Relaxed structures: GaAlO3

Biaxial strain was applied to GaAlO3 in the (010) plane. Positive strain is tensile. Indices refer to the conventional cell of the ordered crystal (Cm). The atoms and the rest of the lattice relaxed, so that the only stress is the imposed one.

GaAlO3 (Cm), -1% biaxial strain in the (010) plane, relaxed in PBE (VASP):
{"group": "Cm", "cell": {"a": 12.064, "b": 3.028, "c": 5.735, "beta": 103.89}, "sites": [["Al", "2a", 0.087, 0, 0.7914], ["Al", "2a", 0.3419, 0, 0.6854], ["Ga", "2a", 0.1589, 0.5, 0.3146], ["Ga", "2a", 0.4069, 0.5, 0.201], ["O", "2a", 0.0049, 0.5, 0.7459], ["O", "2a", 0.1632, 0, 0.0987], ["O", "2a", 0.175, 0, 0.5764], ["O", "2a", 0.3285, 0.5, 0.4462], ["O", "2a", 0.338, 0.5, 0.8806], ["O", "2a", 0.4957, 0, 0.2599]]}

GaAlO3 (Cm), -2% biaxial strain in the (010) plane, relaxed in PBE (VASP):
{"group": "Cm", "cell": {"a": 11.942, "b": 3.046, "c": 5.677, "beta": 103.89}, "sites": [["Al", "2a", 0.0864, 0, 0.7909], ["Al", "2a", 0.3413, 0, 0.6863], ["Ga", "2a", 0.1595, 0.5, 0.3134], ["Ga", "2a", 0.4076, 0.5, 0.2015], ["O", "2a", 0.0047, 0.5, 0.747], ["O", "2a", 0.1644, 0, 0.0987], ["O", "2a", 0.1746, 0, 0.5749], ["O", "2a", 0.329, 0.5, 0.4475], ["O", "2a", 0.3367, 0.5, 0.8806], ["O", "2a", 0.4958, 0, 0.2593]]}

GaAlO3 (Cm), -3% biaxial strain in the (010) plane, relaxed in PBE (VASP):
{"group": "Cm", "cell": {"a": 11.82, "b": 3.065, "c": 5.619, "beta": 103.89}, "sites": [["Al", "2a", 0.1593, 0.5, 0.3128], ["Al", "2a", 0.4144, 0.5, 0.2097], ["Ga", "2a", 0.0915, 0, 0.7979], ["Ga", "2a", 0.3399, 0, 0.688], ["O", "2a", 0.0042, 0.5, 0.7413], ["O", "2a", 0.1646, 0, 0.1193], ["O", "2a", 0.1703, 0, 0.551], ["O", "2a", 0.326, 0.5, 0.4267], ["O", "2a", 0.3344, 0.5, 0.9014], ["O", "2a", 0.4954, 0, 0.2518]]}

GaAlO3 (Cm), -3% biaxial strain in the (010) plane, other dimensions held, relaxed in PBE (VASP):
{"group": "Cm", "cell": {"a": 11.82, "b": 3.011, "c": 5.619, "beta": 103.89}, "sites": [["Al", "2a", 0.1593, 0.5, 0.3135], ["Al", "2a", 0.4132, 0.5, 0.2089], ["Ga", "2a", 0.0932, 0, 0.7989], ["Ga", "2a", 0.34, 0, 0.6872], ["O", "2a", 0.0038, 0.5, 0.7418], ["O", "2a", 0.1664, 0, 0.1192], ["O", "2a", 0.1699, 0, 0.5498], ["O", "2a", 0.3263, 0.5, 0.4278], ["O", "2a", 0.3323, 0.5, 0.902], ["O", "2a", 0.4957, 0, 0.2509]]}
